Relaxed structures: ZrSiC2

In ZrSiC2, every Zr atom was replaced by Ti or Hf. Each began in the structure of ZrSiC2, and the atoms and the lattice relaxed within its symmetry.

ZrSiC2 (P3m1), relaxed in PBE (VASP):
{"group": "P3m1", "cell": {"a": 3.326, "c": 11.242}, "sites": [["C", "1a", 0, 0, 0.2509], ["C", "1b", "1/3", "2/3", 0.7527], ["C", "1c", "2/3", "1/3", 0.0309], ["C", "1c", "2/3", "1/3", 0.4722], ["Si", "1a", 0, 0, 0.4225], ["Si", "1c", "2/3", "1/3", 0.1992], ["Zr", "1b", "1/3", "2/3", 0.9497], ["Zr", "1c", "2/3", "1/3", 0.6739]]}

TiSiC2 (P3m1), relaxed in PBE (VASP):
{"group": "P3m1", "cell": {"a": 3.2, "c": 10.658}, "sites": [["C", "1a", 0, 0, 0.2504], ["C", "1b", "1/3", "2/3", 0.7504], ["C", "1c", "2/3", "1/3", 0.0159], ["C", "1c", "2/3", "1/3", 0.4854], ["Si", "1a", 0, 0, 0.4316], ["Si", "1c", "2/3", "1/3", 0.1941], ["Ti", "1b", "1/3", "2/3", 0.9425], ["Ti", "1c", "2/3", "1/3", 0.6817]]}

TiSiC2 (P3m1), held on the lattice of ZrSiC2, relaxed in PBE (VASP):
{"group": "P3m1", "cell": {"a": 3.326, "c": 11.243}, "sites": [["C", "1a", 0, 0, 0.2499], ["C", "1b", "1/3", "2/3", 0.7507], ["C", "1c", "2/3", "1/3", 0.0156], ["C", "1c", "2/3", "1/3", 0.4855], ["Si", "1a", 0, 0, 0.4304], ["Si", "1c", "2/3", "1/3", 0.1931], ["Ti", "1b", "1/3", "2/3", 0.9435], ["Ti", "1c", "2/3", "1/3", 0.6832]]}
